Relaxed structures: Sn2S3Te

In Sn2S3Te, every Sn atom was replaced by Ti, Ge or Zr. Each began in the structure of Sn2S3Te, and the atoms and the lattice relaxed within its symmetry.

Sn2S3Te (R-3m), relaxed in PBE (SIESTA):
{"group": "R-3m", "cell": {"a": 7.899, "c": 18.103}, "sites": [["S", "18h", 0.0232, 0.5116, 0.7523], ["Sn", "3a", 0, 0, 0], ["Sn", "9d", 0, 0.5, 0.5], ["Te", "6c", 0, 0, 0.2693]]}

Ti2S3Te (R-3m), relaxed in PBE (SIESTA):
{"group": "R-3m", "cell": {"a": 7.303, "c": 16.854}, "sites": [["S", "18h", 0.0245, 0.5123, 0.7539], ["Te", "6c", 0, 0, 0.2747], ["Ti", "3a", 0, 0, 0], ["Ti", "9d", 0, 0.5, 0.5]]}

Ge2S3Te (R-3m), relaxed in PBE (SIESTA):
{"group": "R-3m", "cell": {"a": 7.502, "c": 16.8}, "sites": [["Ge", "3a", 0, 0, 0], ["Ge", "9d", 0, 0.5, 0.5], ["S", "18h", 0.0238, 0.5119, 0.7509], ["Te", "6c", 0, 0, 0.2722]]}

Zr2S3Te (R-3m), relaxed in PBE (SIESTA):
{"group": "R-3m", "cell": {"a": 7.694, "c": 17.95}, "sites": [["S", "18h", 0.0249, 0.5125, 0.7537], ["Te", "6c", 0, 0, 0.2721], ["Zr", "3a", 0, 0, 0], ["Zr", "9d", 0, 0.5, 0.5]]}

Ti2S3Te (R-3m), held on the lattice of Sn2S3Te, relaxed in PBEsol (VASP):
{"group": "R-3m", "cell": {"a": 7.727, "c": 17.753}, "sites": [["S", "18h", 0.0493, 0.5246, 0.7571], ["Te", "6c", 0, 0, 0.2642], ["Ti", "3a", 0, 0, 0], ["Ti", "9d", 0, 0.5, 0.5]]}

Ti2S3Te (R-3m), held on the lattice of Sn2S3Te, relaxed in PBE (SIESTA):
{"group": "R-3m", "cell": {"a": 7.901, "c": 18.104}, "sites": [["S", "18h", 0.0533, 0.5266, 0.7578], ["Te", "6c", 0, 0, 0.2627], ["Ti", "3a", 0, 0, 0], ["Ti", "9d", 0, 0.5, 0.5]]}
